Computed properties of Ba2Zn2Al (C2/m)

The starting structure is a calculated one from the Alexandria database (agm003392047).

Structure relaxed by r2SCAN in our DFT code. Also run on that structure: the hybrid HSE06 (our DFT code). Relaxed separately: PBEsol (our DFT code) and the machine-learned potential MACE-MPA-0.

Computing times, on virtual CPUs of a shared AMD EPYC server
Method | k-points | One run
r2SCAN (our DFT code) | 7×7×3 | 75 s on 1 CPU
r2SCAN (VASP) | 7×7×3 | not given
PBEsol (our DFT code) | 7×7×3 | 46 s on 1 CPU
r2SCAN+SOC (our DFT code) | 7×7×3 | 92 s on 2 CPUs
HSE06 (our DFT code) | 7×7×3 | 60 s on 6 CPUs
MACE-MPA-0 | n/a | under 1 s on 1 CPU
One run is the wall time to compute the 10-atom cell from scratch, at fixed geometry with those k-points, plus any analysis of its bands, orbitals and charges, which differs between methods.

HSE06 tends to make a metal's bands too wide and its moments too large, so a GGA is often nearer to measurement. The density of states is a broadened average over interpolated bands, and can be 20% or more from the value at the Fermi level itself.

The crystal is monoclinic (C2/m). Its primitive cell in extended XYZ format, in Å:
10
Lattice="5.7526 2.5186 -0.1888 5.7526 -2.5186 -0.1888 -5.7822 0 -10.1016" pbc="T T T"
Al 5.222 0 -3.808
Al 0.501 0 -6.671
Zn 7.226 0 -5.855
Zn -1.502 0 -4.624
Zn 6.147 0 -1.36
Zn -0.424 0 -9.119
Ba 3.988 0 -6.959
Ba 1.735 0 -3.52
Ba -3.939 0 -8.883
Ba 9.662 0 -1.596

Property | r2SCAN | HSE06 | PBEsol | MACE-MPA-0
Formation energy (eV/atom) | −0.197 | n/a | −0.170 | −0.178
Volume per atom (Å³) | 29.82 | n/a | 27.95 | 30.24
Bulk modulus (GPa) | n/a | n/a | 26 | 20
Density of states at E_F (states/eV per atom) | 0.76 | 0.67 | 0.79 | n/a
Shear modulus (GPa) | n/a | n/a | 13 | 7
Debye temperature from elasticity (K) | n/a | n/a | 172 | 128
Highest phonon at Γ (cm⁻¹) | n/a | n/a | 233 | 204

It has no band gap in r2SCAN. It has none in HSE06 either.

At 0 K, PBEsol finds no imaginary vibration at the zone centre.